MgCdGe2O4 (Pmm2)

This crystal was built from MgCdSn2O4 (Pmm2; itself made from SnO by substitution) by replacing Sn by Ge.

How was it computed?
VASP relaxed the cell in r2SCAN+D3(BJ), with PBE PAW potentials (O, Mg, Ge_d, Cd), a 520 eV cutoff, Gaussian smearing of 0.02 eV. A copy was also relaxed with the hybrid HSE06+D3 (VASP) and rev-vdW-DF2 (VASP).

Computing times, on virtual CPUs of a shared AMD EPYC server
Method | k-points | One run
r2SCAN+D3(BJ) (VASP) | 7×3×5 | 3.1 min on 1 CPU
rev-vdW-DF2 (VASP) | 7×3×5 | 1.9 min on 1 CPU
r2SCAN+rVV10 (VASP) | 7×3×5 | 3.6 min on 1 CPU
TASK (VASP) | 7×3×5 | 13 min on 1 CPU
HSE06+D3 (VASP) | 4×2×3 | 5 min on 8 CPUs
sX-LDA (VASP) | 4×2×3 | 8.2 min on 6 CPUs
One run is the wall time to compute the 8-atom cell from scratch, at fixed geometry with those k-points, plus any analysis of its bands, orbitals and charges, which differs between methods. Semilocal runs correct the energies, forces and stresses of HSE06+D3 (VASP) for a coarse k-mesh, and a single run's time leaves them out.

A machine-learned potential finds that this structure, once disturbed, distorts and gains at least 148 meV per atom. Optical values are for the mean permittivity over polarisations, from direct transitions, broadened by 0.1 eV or more, and lack excitons, local fields and phonons. They have a k-mesh of their own (18×8×12), which can leave them a few per cent off. For HSE06+D3 they come from its own bands, often on a coarser mesh. The onset of absorption is not the band gap. In tests on known crystals, it was typically 23% too low in PBEsol and 8% too low in r2SCAN, but 9% too high with the hybrid HSE06. In tests on transparent crystals, the index at 589 nm was typically 11% too high in PBEsol and 6% too high in r2SCAN, and 3 or 4% off with the hybrid HSE06. HSE06+D3 (VASP): In tests on layered crystals, this functional mostly had a layer's own lattice within 1%, but put the layers 2 to 3% too far apart. The HSE06+D3 k-mesh is coarse, which can put its gap about 0.1 eV off.

What does the calculation predict?
Property | r2SCAN+D3(BJ) | HSE06+D3 | rev-vdW-DF2
Band gap (eV) | 0.72 | 1.13 | 0.38
Formation energy (eV/atom) | −1.461 | n/a | −1.445
Volume per atom (Å³) | 14.31 | 14.51 | 14.81
Onset of strong absorption (10 per μm), in eV | 1.71 | 2.17 | 1.27
Reflectance at 589 nm (%) | 28.6 | 21.4 | 26.8
Refractive index at 589 nm | 2.77 | 2.64 | 1.98

In r2SCAN+D3(BJ) the valence edge is mainly O p and Ge s.

What is known of its stability?
At 0 K, rev-vdW-DF2 finds it unstable, with imaginary vibration at the zone centre (down to 221i cm⁻¹).

Where are the atoms?
The crystal is orthorhombic (Pmm2). Its primitive cell in POSCAR format:
MgCdGe2O4
1.0
3.208 0 0
0 8.0121 0
0 0 4.4538
O Mg Cd Ge
4 1 1 2
Direct
0.5 0.2422 0.9413
0 0 0.2022
0.5 0.7578 0.9413
0 0.5 0.9668
0.5 0 0.9737
0.5 0.5 0.6212
0 0.2877 0.1768
0 0.7123 0.1768